Relaxed structures: Zn3S2Se

In Zn3S2Se, every Zn atom was replaced by Mg, Cd or Hg. Each began in the structure of Zn3S2Se, and the atoms and the lattice relaxed within its symmetry.

Mg3S2Se (P3m1), relaxed in PBE:
{"group": "P3m1", "cell": {"a": 4.102, "c": 20.038}, "sites": [["Mg", "1a", 0, 0, 0.3336], ["Mg", "1a", 0, 0, 0.672], ["Mg", "1b", "1/3", "2/3", 0.5101], ["Mg", "1b", "1/3", "2/3", 0.9946], ["Mg", "1c", "2/3", "1/3", 0.1565], ["Mg", "1c", "2/3", "1/3", 0.834], ["S", "1a", 0, 0, 0.5487], ["S", "1b", "1/3", "2/3", 0.8718], ["S", "1c", "2/3", "1/3", 0.0332], ["S", "1c", "2/3", "1/3", 0.7107], ["Se", "1a", 0, 0, 0.204], ["Se", "1b", "1/3", "2/3", 0.3806]]}
